Relaxed structures: HfZrN2

In HfZrN2, every Hf atom was replaced by Ti, Ge or Mo. Each began in the structure of HfZrN2, and the atoms and the lattice relaxed within its symmetry.

MoZrN2 (P4/mmm), held on the lattice of HfZrN2, relaxed in PBEsol (VASP):
{"group": "P4/mmm", "cell": {"a": 3.199, "c": 4.52}, "sites": [["Mo", "1c", 0.5, 0.5, 0], ["N", "1a", 0, 0, 0], ["N", "1d", 0.5, 0.5, 0.5], ["Zr", "1b", 0, 0, 0.5]]}
